Relaxed structures: Li2S

In Li2S, a fraction x of the Li atoms was replaced by K. Every composition used one cell of 12 atoms with 8 of these sites, and the atoms and the lattice relaxed.

Li2S (Fm-3m), relaxed in vdW-DF2 (SIESTA):
{"group": "Fm-3m", "cell": {"a": 5.813}, "sites": [["Li", "8c", 0.25, 0.25, 0.25], ["S", "4a", 0, 0, 0]]}

K3Li5S4 (P-43m), unstable to distortion according to a learned potential, relaxed in LDA (Quantum ESPRESSO):
{"group": "P-43m", "cell": {"a": 6.365}, "sites": [["K", "3c", 0, 0.5, 0.5], ["Li", "1a", 0, 0, 0], ["Li", "1b", 0.5, 0.5, 0.5], ["Li", "3d", 0, 0, 0.5], ["S", "4e", 0.2259, 0.2259, 0.7741]]}

K3Li5S4 (P-43m), unstable to distortion according to a learned potential, relaxed in vdW-DF2 (SIESTA):
{"group": "P-43m", "cell": {"a": 6.626}, "sites": [["K", "3c", 0, 0.5, 0.5], ["Li", "1a", 0, 0, 0], ["Li", "1b", 0.5, 0.5, 0.5], ["Li", "3d", 0, 0, 0.5], ["S", "4e", 0.2271, 0.2271, 0.7729]]}

KLiS (F-43m), relaxed in PBEsol (VASP):
{"group": "F-43m", "cell": {"a": 6.739}, "sites": [["K", "4c", 0.25, 0.25, 0.25], ["Li", "4d", 0.25, 0.25, 0.75], ["S", "4a", 0, 0, 0]]}

KLiS (F-43m), relaxed in LDA (Quantum ESPRESSO):
{"group": "F-43m", "cell": {"a": 6.623}, "sites": [["K", "4c", 0.25, 0.25, 0.25], ["Li", "4d", 0.25, 0.25, 0.75], ["S", "4a", 0, 0, 0]]}

KLiS (F-43m), relaxed in vdW-DF2 (SIESTA):
{"group": "F-43m", "cell": {"a": 6.888}, "sites": [["K", "4c", 0.25, 0.25, 0.25], ["Li", "4d", 0.25, 0.25, 0.75], ["S", "4a", 0, 0, 0]]}

K7LiS4 (P-43m), unstable to distortion according to a learned potential, relaxed in LDA (Quantum ESPRESSO):
{"group": "P-43m", "cell": {"a": 7.047}, "sites": [["K", "1a", 0, 0, 0], ["K", "3c", 0, 0.5, 0.5], ["K", "3d", 0, 0, 0.5], ["Li", "1b", 0.5, 0.5, 0.5], ["S", "4e", 0.2618, 0.2618, 0.7382]]}

K7LiS4 (P-43m), unstable to distortion according to a learned potential, relaxed in vdW-DF2 (SIESTA):
{"group": "P-43m", "cell": {"a": 7.312}, "sites": [["K", "1a", 0, 0, 0], ["K", "3c", 0, 0.5, 0.5], ["K", "3d", 0, 0, 0.5], ["Li", "1b", 0.5, 0.5, 0.5], ["S", "4e", 0.2614, 0.2614, 0.7386]]}

K2S (Fm-3m), relaxed in vdW-DF2 (SIESTA):
{"group": "Fm-3m", "cell": {"a": 7.447}, "sites": [["K", "8c", 0.25, 0.25, 0.25], ["S", "4a", 0, 0, 0]]}
